Relaxed structures: Ta6CN2

A uniaxial stress strained Ta6CN2 along [0001]. Positive strain is tensile. The atoms and the rest of the lattice relaxed, so that the only stress is the imposed one.

Ta6CN2 (P312), -1.2% uniaxial strain along [0001], relaxed in LDA (VASP):
{"group": "P312", "cell": {"a": 5.292, "c": 4.824}, "sites": [["C", "1d", "1/3", "2/3", 0.5], ["N", "1a", 0, 0, 0], ["N", "1f", "2/3", "1/3", 0.5], ["Ta", "6l", 0.3361, 0.0011, 0.754]]}

Ta6CN2 (P312), +1.2% uniaxial strain along [0001], relaxed in LDA (VASP):
{"group": "P312", "cell": {"a": 5.255, "c": 4.941}, "sites": [["C", "1d", "1/3", "2/3", 0.5], ["N", "1a", 0, 0, 0], ["N", "1f", "2/3", "1/3", 0.5], ["Ta", "6l", 0.3361, 0.001, 0.7538]]}

Ta6CN2 (P312), +2.4% uniaxial strain along [0001], relaxed in LDA (VASP):
{"group": "P312", "cell": {"a": 5.237, "c": 5.0}, "sites": [["C", "1d", "1/3", "2/3", 0.5], ["N", "1a", 0, 0, 0], ["N", "1f", "2/3", "1/3", 0.5], ["Ta", "6l", 0.3361, 0.0009, 0.7536]]}

Ta6CN2 (P312), +2.4% uniaxial strain along [0001], other dimensions held, relaxed in LDA (VASP):
{"group": "P312", "cell": {"a": 5.273, "c": 5.0}, "sites": [["C", "1d", "1/3", "2/3", 0.5], ["N", "1a", 0, 0, 0], ["N", "1f", "2/3", "1/3", 0.5], ["Ta", "6l", 0.3361, 0.0009, 0.7534]]}
